Relaxed structures: Al4P3As

In Al4P3As, every P atom was replaced by N or Sb. Each began in the structure of Al4P3As, and the atoms and the lattice relaxed within its symmetry.

Al4P3As (R-3m), relaxed in r2SCAN (our DFT code):
{"group": "R-3m", "cell": {"a": 3.592, "c": 35.673}, "sites": [["Al", "6c", 0, 0, 0.1265], ["Al", "6c", 0, 0, 0.3791], ["As", "3a", 0, 0, 0], ["P", "3b", 0, 0, 0.5], ["P", "6c", 0, 0, 0.2486]]}

Al4P3As (R-3m), relaxed in SOGGA (VASP):
{"group": "R-3m", "cell": {"a": 3.568, "c": 35.514}, "sites": [["Al", "6c", 0, 0, 0.1266], ["Al", "6c", 0, 0, 0.3795], ["As", "3a", 0, 0, 0], ["P", "3b", 0, 0, 0.5], ["P", "6c", 0, 0, 0.2483]]}

Al4P3As (R-3m), relaxed in r2SCAN+rVV10 (our DFT code):
{"group": "R-3m", "cell": {"a": 3.586, "c": 35.598}, "sites": [["Al", "6c", 0, 0, 0.1264], ["Al", "6c", 0, 0, 0.379], ["As", "3a", 0, 0, 0], ["P", "3b", 0, 0, 0.5], ["P", "6c", 0, 0, 0.2486]]}

Al4N3As (R-3m), unstable to distortion according to a learned potential, relaxed in r2SCAN (our DFT code):
{"group": "R-3m", "cell": {"a": 2.872, "c": 36.225}, "sites": [["Al", "6c", 0, 0, 0.1345], ["Al", "6c", 0, 0, 0.4027], ["As", "3a", 0, 0, 0], ["N", "3b", 0, 0, 0.5], ["N", "6c", 0, 0, 0.2308]]}

Al4N3As (R-3m), unstable to distortion according to a learned potential, relaxed in PBEsol (our DFT code):
{"group": "R-3m", "cell": {"a": 2.878, "c": 35.993}, "sites": [["Al", "6c", 0, 0, 0.1342], ["Al", "6c", 0, 0, 0.4018], ["As", "3a", 0, 0, 0], ["N", "3b", 0, 0, 0.5], ["N", "6c", 0, 0, 0.2314]]}

Al4N3As (R-3m), unstable to distortion according to a learned potential, relaxed in SOGGA (VASP):
{"group": "R-3m", "cell": {"a": 2.872, "c": 35.84}, "sites": [["Al", "6c", 0, 0, 0.1341], ["Al", "6c", 0, 0, 0.4015], ["As", "3a", 0, 0, 0], ["N", "3b", 0, 0, 0.5], ["N", "6c", 0, 0, 0.2315]]}

Al4N3As (R-3m), unstable to distortion according to a learned potential, relaxed in r2SCAN+rVV10 (our DFT code):
{"group": "R-3m", "cell": {"a": 2.87, "c": 36.078}, "sites": [["Al", "6c", 0, 0, 0.1344], ["Al", "6c", 0, 0, 0.4024], ["As", "3a", 0, 0, 0], ["N", "3b", 0, 0, 0.5], ["N", "6c", 0, 0, 0.231]]}

Al4N3As (R-3m), unstable to distortion according to a learned potential, relaxed in HSE06 (our DFT code):
{"group": "R-3m", "cell": {"a": 2.869, "c": 36.133}, "sites": [["Al", "6c", 0, 0, 0.1345], ["Al", "6c", 0, 0, 0.4026], ["As", "3a", 0, 0, 0], ["N", "3b", 0, 0, 0.5], ["N", "6c", 0, 0, 0.2309]]}

Al4Sb3As (R-3m), relaxed in PBEsol (our DFT code):
{"group": "R-3m", "cell": {"a": 3.859, "c": 40.458}, "sites": [["Al", "6c", 0, 0, 0.1229], ["Al", "6c", 0, 0, 0.3686], ["As", "3a", 0, 0, 0], ["Sb", "3b", 0, 0, 0.5], ["Sb", "6c", 0, 0, 0.2527]]}

Al4Sb3As (R-3m), relaxed in SOGGA (VASP):
{"group": "R-3m", "cell": {"a": 3.836, "c": 40.514}, "sites": [["Al", "6c", 0, 0, 0.123], ["Al", "6c", 0, 0, 0.3685], ["As", "3a", 0, 0, 0], ["Sb", "3b", 0, 0, 0.5], ["Sb", "6c", 0, 0, 0.2529]]}

Al4Sb3As (R-3m), relaxed in r2SCAN+rVV10 (our DFT code):
{"group": "R-3m", "cell": {"a": 3.892, "c": 40.109}, "sites": [["Al", "6c", 0, 0, 0.123], ["Al", "6c", 0, 0, 0.369], ["As", "3a", 0, 0, 0], ["Sb", "3b", 0, 0, 0.5], ["Sb", "6c", 0, 0, 0.2525]]}

Al4Sb3As (R-3m), relaxed in HSE06 (our DFT code):
{"group": "R-3m", "cell": {"a": 3.897, "c": 39.91}, "sites": [["Al", "6c", 0, 0, 0.1231], ["Al", "6c", 0, 0, 0.3692], ["As", "3a", 0, 0, 0], ["Sb", "3b", 0, 0, 0.5], ["Sb", "6c", 0, 0, 0.2524]]}

Al4Sb3As (R-3m), relaxed in LDA (CP2K):
{"group": "R-3m", "cell": {"a": 3.849, "c": 39.962}, "sites": [["Al", "6c", 0, 0, 0.123], ["Al", "6c", 0, 0, 0.3688], ["As", "3a", 0, 0, 0], ["Sb", "3b", 0, 0, 0.5], ["Sb", "6c", 0, 0, 0.2526]]}
